Crystal record: Cd3HgSTe2Se (Cm)

This crystal was built from Cd3HgSTe3 (R3m; itself made from CdTe by substitution) by replacing 33.3% of the Te by Se in an ordered pattern.

Method
We optimised the atoms and lattice with plane-wave PBEsol in our DFT code, keeping the symmetry. We then ran the hybrid HSE06@PBE (GPAW) on the result. For comparison we relaxed it with the machine-learned potential PET-OMat-S+D3(BJ).

Computing times, on virtual CPUs of a shared Intel Xeon (Granite Rapids) server
Method | k-points | One run
PBEsol (our DFT code) | 4×4×4 | 97 s on 1 CPU
r2SCAN (our DFT code) | 4×4×4 | 72 s on 1 CPU
HSE06@PBE (GPAW) | 3×3×3 | not given
PET-OMat-S+D3(BJ) | n/a | 1 s on 1 CPU
One run is the wall time to compute the 8-atom cell from scratch, at fixed geometry with those k-points, plus any analysis of its bands, orbitals and charges, which differs between methods.

Spin-orbit coupling is left out of the properties listed below, though the crystal holds Hg and Te. The formation energy's elemental references include the S8 molecule.

Structure
Monoclinic, Cm (No. 8), with a = 8.817 Å, b = 8.826 Å, c = 6.212 Å, β = 90.2°
S 2a (0.253, 0, 0.250)
Cd 4b (0.249, 0.242, 0.024), 2a (0.007, 0, 0.464)
Se 2a (0.749, 0, 0.245)
Te 4b (0.498, 0.256, 0.750)
Hg 2a (0.499, 0, 0.493)

Cd has 1 S at 2.55, 1 Se at 2.65 to 2.66 and 2 Te at 2.78 to 2.79 Å; Hg has 1 S at 2.64, 1 Se at 2.69 and 2 Te at 2.77 Å.

Properties
Property | Method and value
Band gap (eV) | PBEsol gives 0.08, HSE06@PBE gives 0.87
Formation energy (eV/atom) | PBEsol gives −0.387, PET-OMat-S+D3(BJ) gives −0.375
Volume per atom (Å³) | PBEsol gives 30.21, PET-OMat-S+D3(BJ) gives 30.72
Bulk modulus (GPa) | PBEsol gives 47, PET-OMat-S+D3(BJ) gives 42

The PBEsol gap is so narrow that the bands may be crossed or inverted. r2SCAN in our DFT code disagrees on the formation energy, giving −0.537 eV/atom.

Stability
At 0 K, PBEsol finds no imaginary vibration at the zone centre. Its PBEsol energy of mixing from Cd3HgSTe3 and Cd3HgSSe3 in the R3m structure is +7 meV/atom.